Relaxed structures: TiWO5

In TiWO5, every Ti atom was replaced by Zr, Sn or Hf. Each began in the structure of TiWO5, and the atoms and the lattice relaxed within its symmetry.

ZrWO5 (Pmc21), held on the lattice of TiWO5, relaxed in rev-vdW-DF2 (VASP):
{"group": "Pmc2_1", "cell": {"a": 3.39, "b": 11.65, "c": 5.345}, "sites": [["O", "2a", 0, 0.16, 0.8727], ["O", "2a", 0, 0.3463, 0.1765], ["O", "2b", 0.5, 0.0606, 0.3824], ["O", "2b", 0.5, 0.2934, 0.5665], ["O", "2b", 0.5, 0.4812, 0.951], ["W", "2b", 0.5, 0.3823, 0.3063], ["Zr", "2b", 0.5, 0.0973, 0.7446]]}
